Computed properties of Mo7W2Ir3Pt3Al9 (P1)

Mo7W2Ir3Pt3Al9 was derived from Mo3IrPtAl3 (R3; itself made from Mo3Ir by substitution) by rearranging the Ir and Pt atoms into a pattern of space group P3, then replacing 22.2% of the Mo by W in an ordered pattern.

Our DFT code relaxed the cell in r2SCAN, with our DFT code's soft PAW datasets, plane waves to 500 eV, Gaussian smearing of 0.1 eV. A copy was also relaxed with the hybrid HSE06 (our DFT code).

Computing times, on virtual CPUs of a shared AMD EPYC server
Method | k-points | One run
r2SCAN (our DFT code) | 6×6×4 | 2.2 min on 6 CPUs
r2SCAN (VASP) | 6×6×4 | not given
r2SCAN+SOC (our DFT code) | 6×6×4 | 3.2 min on 12 CPUs
HSE06 (our DFT code) | 6×6×4 | 2.7 min on 16 CPUs
One run is the wall time to compute the 24-atom cell from scratch, at fixed geometry with those k-points, plus any analysis of its bands, orbitals and charges, which differs between methods.

HSE06 tends to make a metal's bands too wide and its moments too large, so a GGA is often nearer to measurement. The density of states is a broadened average over interpolated bands, and can be 20% or more from the value at the Fermi level itself.

The crystal is triclinic (P1). Its primitive cell in POSCAR format:
Mo7W2Ir3Pt3Al9
1.0
-3.4678 6.0199 -0.002
3.4966 6.0365 0.0161
-0.0232 -0.0105 -8.6261
Al Mo W Ir Pt
9 7 2 3 3
Direct
0.263 0.993 0.7383
0.5915 0.3519 0.0917
0.9107 0.6722 0.417
0.9824 0.7519 0.7398
0.342 0.067 0.0902
0.6674 0.4232 0.4169
0.7435 0.2722 0.7376
0.0641 0.5901 0.0896
0.4144 0.9141 0.4163
0.0957 0.3322 0.5788
0.3234 0.5817 0.5788
0.6626 0.9624 0.9162
0.008 0.2557 0.2537
0.5737 0.0991 0.5773
0.9504 0.3816 0.9162
0.248 0.7398 0.2529
0.3794 0.6711 0.915
0.7378 0.0132 0.252
0.0008 0.0009 0.0009
0.3348 0.334 0.3231
0.3317 0.3404 0.8363
0.6637 0.6718 0.674
0.9965 0.005 0.5054
0.6654 0.674 0.1547

At 0 K, the machine-learned potential PET-OMAD-S finds no imaginary vibration at the zone centre.

Property | r2SCAN | HSE06
Formation energy (eV/atom) | −0.244 | −0.248
Volume per atom (Å³) | 15.09 | 15.02
Density of states within 0.4 eV of E_F (states/eV per atom) | 0.72 | 0.52

It has no band gap in r2SCAN. It has none in HSE06 either.